Computed properties of Pb3ZrSn2O9 (Pmm2)

Pb3ZrSn2O9 was built from Pb3ZrTi2O9 (Pmm2; itself made from PbTiO3 by substitution) by replacing Ti by Sn.

Method
We optimised the atoms and lattice with plane-wave PBE in VASP, keeping the symmetry. For comparison we relaxed it with the machine-learned potential SevenNet-l3i5 and LAK (VASP).

Computing times, on virtual CPUs of a shared server
Method | k-points | One run
PBE (VASP) | 9×3×7 | 4.9 min on 2 CPUs
LAK (VASP) | 9×3×7 | 4 min on 12 CPUs
SevenNet-l3i5 | n/a | under 1 s on 1 CPU
One run is the wall time to compute the 15-atom cell from scratch, at fixed geometry with those k-points, plus any analysis of its bands, orbitals and charges, which differs between methods.

A machine-learned potential finds that this structure, once disturbed, distorts and gains at least 9 meV per atom. Spin-orbit coupling is left out of the properties listed below, though the crystal holds Pb.

Structure
The crystal is orthorhombic, Pmm2 (No. 25), with a = 4.151 Å, b = 12.396 Å, c = 4.231 Å. Its sites are O 2g (0, 0.1654, 0.488), 2h (1/2, 0.3309, 0.500), 2h (1/2, 0.1675, 0.033), 1c (1/2, 0, 0.485), 1b (0, 1/2, 0.490), 1d (1/2, 1/2, 0.029); Sn 2h (1/2, 0.1659, 0.552); Zr 1d (1/2, 1/2, 0.559); Pb 2g (0, 0.3305, 0.122), 1a (0, 0, 0.118). Zr has 6 O at 1.99 to 2.24 Å; Sn has 6 O at 2.04 to 2.20 Å; Pb has 8 O at 2.57 to 2.98 Å.

Stability
At 0 K, SevenNet-l3i5 finds it unstable, with imaginary vibration at the zone centre (down to 58i cm⁻¹).

Properties
Property | Method and value
Band gap (eV) | PBE gives 1.52, LAK gives 2.68
Formation energy (eV/atom) | PBE gives −1.751, SevenNet-l3i5 gives −1.723
Volume per atom (Å³) | PBE gives 14.51, SevenNet-l3i5 gives 14.60, LAK gives 14.44
Harmonic-mean electron mass (m_e) | PBE gives 0.376

In PBE the gap is indirect; the valence edge is mainly O p.